Relaxed structures: SrSnP

One point defect at a time was put into SrSnP: P vacancy; Sr vacancy. The perfect cell has 24 atoms. Its lattice was held, and the atoms relaxed.

A neutral P vacancy in SrSnP (P4/nmm), 24-atom cell, relaxed in r2SCAN (VASP):
{"group": "I4mm", "cell": {"a": 8.761, "c": 17.967}, "sites": [["P", "2a", 0, 0, 0.9142], ["P", "4b", 0, 0.5, 0.4113], ["P", "8c", 0.2487, 0.2487, 0.5845], ["Sn", "2a", 0, 0, 0.2853], ["Sn", "2a", 0, 0, 0.778], ["Sn", "4b", 0, 0.5, 0.2727], ["Sn", "8c", 0.2388, 0.2388, 0.2232], ["Sr", "2a", 0, 0, 0.087], ["Sr", "2a", 0, 0, 0.5993], ["Sr", "4b", 0, 0.5, 0.0818], ["Sr", "8c", 0.2439, 0.2439, 0.9149]]}

A neutral Sr vacancy in SrSnP (P4/nmm), 24-atom cell, relaxed in r2SCAN (VASP):
{"group": "I4mm", "cell": {"a": 8.761, "c": 17.967}, "sites": [["P", "2a", 0, 0, 0.4094], ["P", "2a", 0, 0, 0.9116], ["P", "4b", 0, 0.5, 0.4131], ["P", "8c", 0.249, 0.249, 0.0879], ["Sn", "2a", 0, 0, 0.2755], ["Sn", "2a", 0, 0, 0.7741], ["Sn", "4b", 0, 0.5, 0.277], ["Sn", "8c", 0.2477, 0.2477, 0.7215], ["Sr", "2a", 0, 0, 0.0829], ["Sr", "4b", 0, 0.5, 0.0846], ["Sr", "8c", 0.2473, 0.2473, 0.419]]}
